Relaxed structures: Ni3Ag7Cu2Sn4

In Ni3Ag7Cu2Sn4, one Cu atom in 4 (next to 4 Ag, 4 Ni and 4 Sn) was replaced by Co, Pt or Au. All runs used one cell of 32 atoms, in which the atoms and the lattice relaxed.

Ni3Ag7Cu2Sn4 (Pm), relaxed in PBEsol:
{"group": "Pm", "cell": {"a": 5.63, "b": 4.486, "c": 10.168, "beta": 92.12}, "sites": [["Ag", "1a", 0.2134, 0, 0.074], ["Ag", "1a", 0.4899, 0, 0.3436], ["Ag", "1a", 0.5177, 0, 0.8374], ["Ag", "1b", 0.2419, 0.5, 0.4276], ["Ag", "1b", 0.2617, 0.5, 0.9105], ["Ag", "1b", 0.758, 0.5, 0.4302], ["Ag", "1b", 0.7823, 0.5, 0.9364], ["Cu", "1a", 0.2437, 0, 0.5761], ["Cu", "1a", 0.7356, 0, 0.0889], ["Ni", "1a", 0.7435, 0, 0.5843], ["Ni", "1b", 0.0188, 0.5, 0.6638], ["Ni", "1b", 0.9851, 0.5, 0.1826], ["Sn", "1a", 0.0036, 0, 0.7957], ["Sn", "1a", 0.9848, 0, 0.3238], ["Sn", "1b", 0.4991, 0.5, 0.1639], ["Sn", "1b", 0.521, 0.5, 0.6614]]}

Ni3Ag7Cu2Sn4 (Pm), relaxed in r2SCAN:
{"group": "Pm", "cell": {"a": 5.596, "b": 4.451, "c": 10.734, "beta": 95.46}, "sites": [["Ag", "1a", 0.2531, 0, 0.426], ["Ag", "1a", 0.2867, 0, 0.9017], ["Ag", "1a", 0.7693, 0, 0.4394], ["Ag", "1a", 0.808, 0, 0.9595], ["Ag", "1b", 0.1494, 0.5, 0.055], ["Ag", "1b", 0.495, 0.5, 0.3459], ["Ag", "1b", 0.5581, 0.5, 0.8447], ["Cu", "1b", 0.2375, 0.5, 0.5658], ["Cu", "1b", 0.6832, 0.5, 0.0996], ["Ni", "1a", 0.0546, 0, 0.6569], ["Ni", "1a", 0.972, 0, 0.195], ["Ni", "1b", 0.7317, 0.5, 0.5891], ["Sn", "1a", 0.4566, 0, 0.1637], ["Sn", "1a", 0.5342, 0, 0.6616], ["Sn", "1b", 0.0288, 0.5, 0.7796], ["Sn", "1b", 0.982, 0.5, 0.3163]]}

Co substituting for Cu (next to 4 Ag, 4 Ni and 4 Sn) in Ni3Ag7Cu2Sn4 (Pm), 1 in 4, spin-polarized, relaxed in PBEsol:
32
Lattice="-5.5851 4.4415 -0.204 5.5851 4.4415 0.204 -0.3581 4.4415 -10.3498" pbc="T T T"
Ag -1.435 6.639 -9.871
Ag -1.435 11.127 -9.871
Ag 1.251 6.723 -9.286
Ag 1.251 11.043 -9.286
Ag -2.888 8.883 -8.916
Ag 2.766 8.883 -8.457
Sn -0.208 8.883 -8.19
Sn -0.109 4.442 -8.049
Sn -2.871 6.742 -6.938
Ni -0.069 6.678 -6.785
Ni -0.069 11.088 -6.785
Sn 2.714 6.582 -6.734
Ni -1.68 4.442 -6.051
Ni -1.595 8.883 -6.092
Co 1.28 4.442 -5.913
Cu 1.193 8.883 -5.927
Ag -4.367 6.602 -4.584
Ag -1.519 6.716 -4.511
Ag 1.219 6.723 -4.38
Ag 4.066 6.609 -4.307
Ag -2.969 4.442 -3.621
Sn -0.19 4.442 -3.619
Ag 2.576 4.442 -3.411
Sn -0.226 8.883 -3.224
Ni -0.214 2.317 -2.02
Ni -0.214 6.566 -2.02
Sn -3.007 6.617 -1.783
Sn 2.578 6.707 -1.579
Cu -1.599 4.442 -1.148
Cu 3.793 4.442 -0.796
Ag -4.742 4.442 -0.732
Ag 0.991 4.442 -0.711

Co substituting for Cu (next to 4 Ag, 4 Ni and 4 Sn) in Ni3Ag7Cu2Sn4 (Pm), 1 in 4, spin-polarized, relaxed in r2SCAN (doubtful):
32
Lattice="-5.5984 4.4679 -0.2466 5.5984 4.4679 0.2466 -0.4272 4.4679 -10.6461" pbc="T T T"
Ag -1.486 6.708 -10.247
Ag -1.486 11.164 -10.247
Ag 1.22 6.736 -9.524
Ag 1.22 11.136 -9.524
Ag -2.865 8.936 -9.125
Ag 2.784 8.936 -8.826
Sn -0.135 4.468 -8.276
Sn -0.193 8.936 -8.318
Sn -2.88 6.654 -7.154
Ni -0.013 6.716 -6.969
Ni -0.013 11.156 -6.969
Sn 2.718 6.749 -6.907
Ni -1.795 8.936 -6.374
Ni -1.598 4.468 -6.235
Co 1.28 4.468 -6.064
Cu 1.084 8.936 -5.979
Ag -4.394 6.699 -4.728
Ag -1.516 6.765 -4.7
Ag 4.082 6.639 -4.454
Ag 1.205 6.705 -4.481
Ag -2.999 4.468 -3.834
Sn -0.263 4.468 -3.494
Ag 2.588 4.468 -3.508
Sn -0.233 8.936 -3.307
Ni -0.261 2.279 -2.094
Ni -0.261 6.657 -2.094
Sn -3.114 6.681 -1.869
Sn 2.484 6.723 -1.622
Cu -1.781 4.468 -1.19
Cu 3.756 4.468 -0.866
Ag -4.801 4.468 -0.752
Ag 0.829 4.468 -0.607

Pt substituting for Cu (next to 4 Ag, 4 Ni and 4 Sn) in Ni3Ag7Cu2Sn4 (Pm), 1 in 4, relaxed in PBEsol:
32
Lattice="-5.6201 4.4807 -0.1746 5.6201 4.4807 0.1746 -0.3084 4.4807 -10.2636" pbc="T T T"
Ag -1.457 6.701 -9.734
Ag -1.457 11.222 -9.734
Ag 1.234 6.745 -9.231
Ag 1.234 11.178 -9.231
Ag -2.925 8.961 -8.815
Ag 2.685 8.961 -8.47
Sn -0.205 4.481 -8.12
Sn -0.226 8.961 -8.132
Sn -2.805 6.767 -6.885
Ni -0.106 6.731 -6.769
Ni -0.106 11.192 -6.769
Sn 2.815 6.675 -6.711
Ni -1.681 4.481 -6.022
Pt 1.335 4.481 -5.935
Ni -1.426 8.961 -5.895
Cu 1.263 8.961 -5.909
Ag -4.38 6.654 -4.516
Ag -1.51 6.713 -4.436
Ag 4.11 6.729 -4.261
Ag 1.24 6.789 -4.341
Ag -2.978 4.481 -3.556
Sn -0.17 4.481 -3.447
Ag 2.63 4.481 -3.376
Sn -0.21 8.961 -3.299
Ni -0.177 2.286 -1.955
Ni -0.177 6.675 -1.955
Sn -2.953 6.69 -1.74
Sn 2.667 6.752 -1.566
Cu -1.557 4.481 -1.049
Ag -4.656 4.481 -0.82
Cu 3.933 4.481 -0.835
Ag 1.082 4.481 -0.706

Pt substituting for Cu (next to 4 Ag, 4 Ni and 4 Sn) in Ni3Ag7Cu2Sn4 (Pm), 1 in 4, relaxed in r2SCAN:
32
Lattice="-5.6399 4.4922 -0.2567 5.6399 4.4922 0.2567 -0.4515 4.4922 -10.5211" pbc="T T T"
Ag -1.531 6.721 -10.096
Ag -1.531 11.248 -10.096
Ag 1.17 6.775 -9.387
Ag 1.17 11.194 -9.387
Ag -2.97 8.984 -9.125
Ag 2.681 8.984 -8.649
Sn -0.295 8.984 -8.256
Sn -0.239 4.492 -8.215
Sn -2.847 6.791 -7.09
Ni -0.144 6.759 -6.903
Ni -0.144 11.21 -6.903
Sn 2.793 6.686 -6.833
Ni -1.792 4.492 -6.191
Pt 1.326 4.492 -6.046
Ni -1.478 8.984 -6.022
Cu 1.2 8.984 -6.031
Ag -4.451 6.659 -4.704
Ag -1.582 6.734 -4.578
Ag 1.189 6.817 -4.448
Ag 4.057 6.742 -4.322
Ag -3.064 4.492 -3.684
Sn -0.243 4.492 -3.572
Ag 2.557 4.492 -3.401
Sn -0.29 8.984 -3.356
Ni -0.251 2.306 -2.087
Ni -0.251 6.678 -2.087
Sn -3.072 6.704 -1.806
Sn 2.568 6.772 -1.549
Cu -1.676 4.492 -1.196
Ag -4.823 4.492 -0.825
Cu 3.817 4.492 -0.833
Ag 0.923 4.492 -0.657

Au substituting for Cu (next to 4 Ag, 4 Ni and 4 Sn) in Ni3Ag7Cu2Sn4 (Pm), 1 in 4, relaxed in PBEsol:
32
Lattice="-5.6329 4.503 -0.1322 5.6329 4.503 0.1322 -0.2314 4.503 -10.2389" pbc="T T T"
Ag -1.444 6.766 -9.648
Ag -1.444 11.247 -9.648
Ag 1.262 6.735 -9.271
Ag 1.262 11.277 -9.271
Ag -2.901 9.006 -8.661
Ag 2.681 9.006 -8.547
Sn -0.226 4.503 -8.226
Sn -0.171 9.006 -8.135
Sn -2.796 6.738 -6.851
Ni -0.062 6.774 -6.804
Ni -0.062 11.238 -6.804
Sn 2.837 6.771 -6.719
Ni -1.637 4.503 -6.06
Au 1.245 4.503 -5.893
Ni -1.455 9.006 -5.933
Cu 1.277 9.006 -5.884
Ag -4.347 6.708 -4.441
Ag -1.447 6.725 -4.436
Ag 1.286 6.801 -4.309
Ag 4.186 6.784 -4.304
Ag -2.931 4.503 -3.564
Ag 2.691 4.503 -3.408
Sn -0.17 9.006 -3.335
Sn -0.156 4.503 -3.237
Ni -0.136 2.233 -1.883
Ni -0.136 6.773 -1.883
Sn -2.879 6.758 -1.736
Sn 2.754 6.751 -1.604
Ag -4.47 4.503 -0.879
Cu -1.561 4.503 -0.931
Cu 4.105 4.503 -0.831
Ag 1.143 4.503 -0.685

Au substituting for Cu (next to 4 Ag, 4 Ni and 4 Sn) in Ni3Ag7Cu2Sn4 (Pm), 1 in 4, relaxed in r2SCAN:
32
Lattice="-5.5733 4.4675 -0.3049 5.5733 4.4675 0.3049 -0.5283 4.4675 -10.8637" pbc="T T T"
Ag -1.604 6.708 -10.498
Ag -1.604 11.162 -10.498
Ag 1.09 6.668 -9.719
Ag 1.09 11.202 -9.719
Ag -2.939 8.935 -9.29
Ag 2.588 8.935 -9.087
Sn -0.356 4.467 -8.528
Sn -0.281 8.935 -8.493
Sn -2.967 6.678 -7.344
Ni -0.068 6.741 -7.185
Ni -0.068 11.129 -7.185
Sn 2.606 6.724 -7.039
Ni -1.916 4.467 -6.517
Ni -1.841 8.935 -6.525
Cu 0.934 8.935 -6.075
Au 0.881 4.467 -6.019
Ag -1.439 6.691 -4.893
Ag -4.308 6.633 -4.786
Ag 4.134 6.712 -4.588
Ag 1.266 6.769 -4.481
Ag -2.886 4.467 -3.88
Ag 2.646 4.467 -3.625
Sn -0.226 8.935 -3.418
Sn -0.208 4.467 -3.287
Ni -0.199 2.203 -2.095
Ni -0.199 6.732 -2.095
Sn -3.083 6.709 -1.935
Sn 2.49 6.694 -1.63
Cu -1.841 4.467 -1.113
Ag -4.746 4.467 -0.873
Cu 3.781 4.467 -0.895
Ag 0.818 4.467 -0.503
